Crystal record: Gd2Ge2O7 (C2/m)

The starting structure is a calculated one from the Alexandria database (agm002177440).

Our DFT code relaxed the cell in PBEsol, with our DFT code's soft PAW datasets, plane waves to 420 eV, Gaussian smearing of 0.02 eV. That geometry also served for the hybrid HSE06 (VASP).

Computing times, on virtual CPUs of a shared AMD EPYC server
Method | k-points | One run
PBEsol (our DFT code) | 5×5×5 | 1.7 min on 1 CPU
r2SCAN (VASP) | 5×5×5 | not given
r2SCAN+SOC (VASP) | 5×5×5 | not given
SCAN+rVV10 (VASP) | 5×5×5 | not given
HSEsol (our DFT code) | 3×3×3 | 56 s on 2 CPUs
HSE06 (VASP) | 3×3×3 | not given
One run is the wall time to compute the 11-atom cell from scratch, at fixed geometry with those k-points, plus any analysis of its bands, orbitals and charges, which differs between methods. Semilocal runs correct the energies, forces and stresses of HSEsol (our DFT code) for a coarse k-mesh, and a single run's time leaves them out.

PBEsol: Without U the 4f levels lie too near the Fermi level. HSE06: An open 4f shell can settle in one of several states. Bulk Gd2Ge2O7 was computed with parallel spins. At its relaxed geometry under PBEsol, the lower of two antiparallel starts ends within 15 meV per magnetic atom, so the true order is left open.

Method | Band gap (eV) | Formation energy (eV/atom) | Spin moment per atom (μB) | Volume per atom (Å³)
PBEsol | 3.52 | −2.615 | 1.27 | 14.42
HSE06 | 5.65 | n/a | 1.27 | n/a

In PBEsol the valence edge is mainly O p; the conduction edge is mainly Gd f.

A sample of this composition has been made, with a cell that fits Fd-3m (Li et al., 2016).

At 0 K, PBEsol finds a vibration that is very soft or unstable.

data_Gd2Ge2O7
_symmetry_space_group_name_H-M 'C2/m'
_symmetry_Int_Tables_number 12
_cell_length_a 7.074
_cell_length_b 9.222
_cell_length_c 4.971
_cell_angle_alpha 90
_cell_angle_beta 101.9
_cell_angle_gamma 90
loop_
_atom_site_label
_atom_site_fract_x
_atom_site_fract_y
_atom_site_fract_z
O1 0 0 0.5
O2 0.6026 0 0.2758
O3 0.2408 0.1573 0.2152
Ge1 0.2286 0 0.4114
Gd1 0 0.3045 0